Relaxed structures: Mg2Pb3S5

In Mg2Pb3S5, every Pb atom was replaced by Cd, Sn or Hg. Each began in the structure of Mg2Pb3S5, and the atoms and the lattice relaxed within its symmetry.

Mg2Pb3S5 (R-3m), relaxed in optB86b-vdW (VASP):
{"group": "R-3m", "cell": {"a": 3.967, "c": 50.021}, "sites": [["Mg", "6c", 0, 0, 0.3045], ["Pb", "3b", 0, 0, 0.5], ["Pb", "6c", 0, 0, 0.0938], ["S", "3a", 0, 0, 0], ["S", "6c", 0, 0, 0.2031], ["S", "6c", 0, 0, 0.3896]]}

Mg2Pb3S5 (R-3m), relaxed in OFR2 (VASP):
{"group": "R-3m", "cell": {"a": 3.943, "c": 49.729}, "sites": [["Mg", "6c", 0, 0, 0.3045], ["Pb", "3b", 0, 0, 0.5], ["Pb", "6c", 0, 0, 0.0937], ["S", "3a", 0, 0, 0], ["S", "6c", 0, 0, 0.2032], ["S", "6c", 0, 0, 0.3895]]}

Mg2Pb3S5 (R-3m), relaxed in r2SCAN+SOC (our DFT code):
{"group": "R-3m", "cell": {"a": 3.973, "c": 50.191}, "sites": [["Mg", "6c", 0, 0, 0.3044], ["Pb", "3b", 0, 0, 0.5], ["Pb", "6c", 0, 0, 0.0939], ["S", "3a", 0, 0, 0], ["S", "6c", 0, 0, 0.2031], ["S", "6c", 0, 0, 0.3897]]}

Mg2Pb3S5 (R-3m), relaxed in rev-vdW-DF2 (CP2K):
{"group": "R-3m", "cell": {"a": 4.033, "c": 50.618}, "sites": [["Mg", "6c", 0, 0, 0.3045], ["Pb", "3b", 0, 0, 0.5], ["Pb", "6c", 0, 0, 0.0938], ["S", "3a", 0, 0, 0], ["S", "6c", 0, 0, 0.2032], ["S", "6c", 0, 0, 0.3895]]}

Mg2Cd3S5 (R-3m), relaxed in r2SCAN (our DFT code):
{"group": "R-3m", "cell": {"a": 3.786, "c": 46.526}, "sites": [["Cd", "3b", 0, 0, 0.5], ["Cd", "6c", 0, 0, 0.0979], ["Mg", "6c", 0, 0, 0.3015], ["S", "3a", 0, 0, 0], ["S", "6c", 0, 0, 0.2011], ["S", "6c", 0, 0, 0.3966]]}

Mg2Cd3S5 (R-3m), relaxed in PBEsol (our DFT code):
{"group": "R-3m", "cell": {"a": 3.758, "c": 46.101}, "sites": [["Cd", "3b", 0, 0, 0.5], ["Cd", "6c", 0, 0, 0.0981], ["Mg", "6c", 0, 0, 0.3014], ["S", "3a", 0, 0, 0], ["S", "6c", 0, 0, 0.201], ["S", "6c", 0, 0, 0.3969]]}

Mg2Cd3S5 (R-3m), relaxed in HSE06 (our DFT code):
{"group": "R-3m", "cell": {"a": 3.783, "c": 46.48}, "sites": [["Cd", "3b", 0, 0, 0.5], ["Cd", "6c", 0, 0, 0.0978], ["Mg", "6c", 0, 0, 0.3016], ["S", "3a", 0, 0, 0], ["S", "6c", 0, 0, 0.2011], ["S", "6c", 0, 0, 0.3965]]}

Mg2Sn3S5 (R-3m), unstable to distortion according to a learned potential, relaxed in PBEsol (our DFT code):
{"group": "R-3m", "cell": {"a": 3.892, "c": 48.722}, "sites": [["Mg", "6c", 0, 0, 0.3037], ["S", "3a", 0, 0, 0], ["S", "6c", 0, 0, 0.2024], ["S", "6c", 0, 0, 0.3917], ["Sn", "3b", 0, 0, 0.5], ["Sn", "6c", 0, 0, 0.0953]]}

Mg2Sn3S5 (R-3m), unstable to distortion according to a learned potential, relaxed in HSE06 (our DFT code):
{"group": "R-3m", "cell": {"a": 3.923, "c": 49.09}, "sites": [["Mg", "6c", 0, 0, 0.3038], ["S", "3a", 0, 0, 0], ["S", "6c", 0, 0, 0.2025], ["S", "6c", 0, 0, 0.3915], ["Sn", "3b", 0, 0, 0.5], ["Sn", "6c", 0, 0, 0.095]]}

Mg2Hg3S5 (R-3m), unstable to distortion according to a learned potential, relaxed in PBEsol (our DFT code):
{"group": "R-3m", "cell": {"a": 3.78, "c": 46.685}, "sites": [["Hg", "3b", 0, 0, 0.5], ["Hg", "6c", 0, 0, 0.0976], ["Mg", "6c", 0, 0, 0.3019], ["S", "3a", 0, 0, 0], ["S", "6c", 0, 0, 0.2014], ["S", "6c", 0, 0, 0.3957]]}

Mg2Hg3S5 (R-3m), unstable to distortion according to a learned potential, relaxed in optB86b-vdW (VASP):
{"group": "R-3m", "cell": {"a": 3.808, "c": 47.311}, "sites": [["Hg", "3b", 0, 0, 0.5], ["Hg", "6c", 0, 0, 0.0971], ["Mg", "6c", 0, 0, 0.3022], ["S", "3a", 0, 0, 0], ["S", "6c", 0, 0, 0.2017], ["S", "6c", 0, 0, 0.3946]]}

Mg2Hg3S5 (R-3m), unstable to distortion according to a learned potential, relaxed in OFR2 (VASP):
{"group": "R-3m", "cell": {"a": 3.784, "c": 46.965}, "sites": [["Hg", "3b", 0, 0, 0.5], ["Hg", "6c", 0, 0, 0.0971], ["Mg", "6c", 0, 0, 0.3022], ["S", "3a", 0, 0, 0], ["S", "6c", 0, 0, 0.2017], ["S", "6c", 0, 0, 0.3947]]}

Mg2Hg3S5 (R-3m), unstable to distortion according to a learned potential, relaxed in r2SCAN+SOC (our DFT code):
{"group": "R-3m", "cell": {"a": 3.804, "c": 47.084}, "sites": [["Hg", "3b", 0, 0, 0.5], ["Hg", "6c", 0, 0, 0.0975], ["Mg", "6c", 0, 0, 0.3019], ["S", "3a", 0, 0, 0], ["S", "6c", 0, 0, 0.2015], ["S", "6c", 0, 0, 0.3954]]}

Mg2Hg3S5 (R-3m), unstable to distortion according to a learned potential, relaxed in HSE06 (our DFT code):
{"group": "R-3m", "cell": {"a": 3.808, "c": 46.928}, "sites": [["Hg", "3b", 0, 0, 0.5], ["Hg", "6c", 0, 0, 0.0973], ["Mg", "6c", 0, 0, 0.302], ["S", "3a", 0, 0, 0], ["S", "6c", 0, 0, 0.2015], ["S", "6c", 0, 0, 0.3954]]}

Mg2Cd3S5 (R-3m), held on the lattice of Mg2Pb3S5, relaxed in r2SCAN (our DFT code):
{"group": "R-3m", "cell": {"a": 3.979, "c": 50.208}, "sites": [["Cd", "3b", 0, 0, 0.5], ["Cd", "6c", 0, 0, 0.0985], ["Mg", "6c", 0, 0, 0.3011], ["S", "3a", 0, 0, 0], ["S", "6c", 0, 0, 0.2008], ["S", "6c", 0, 0, 0.3973]]}

Mg2Cd3S5 (R-3m), held on the lattice of Mg2Pb3S5, relaxed in PBEsol (our DFT code):
{"group": "R-3m", "cell": {"a": 3.95, "c": 49.599}, "sites": [["Cd", "3b", 0, 0, 0.5], ["Cd", "6c", 0, 0, 0.0987], ["Mg", "6c", 0, 0, 0.3009], ["S", "3a", 0, 0, 0], ["S", "6c", 0, 0, 0.2007], ["S", "6c", 0, 0, 0.3978]]}

Mg2Cd3S5 (R-3m), held on the lattice of Mg2Pb3S5, relaxed in HSE06 (our DFT code):
{"group": "R-3m", "cell": {"a": 3.98, "c": 49.973}, "sites": [["Cd", "3b", 0, 0, 0.5], ["Cd", "6c", 0, 0, 0.0984], ["Mg", "6c", 0, 0, 0.3012], ["S", "3a", 0, 0, 0], ["S", "6c", 0, 0, 0.2009], ["S", "6c", 0, 0, 0.3972]]}
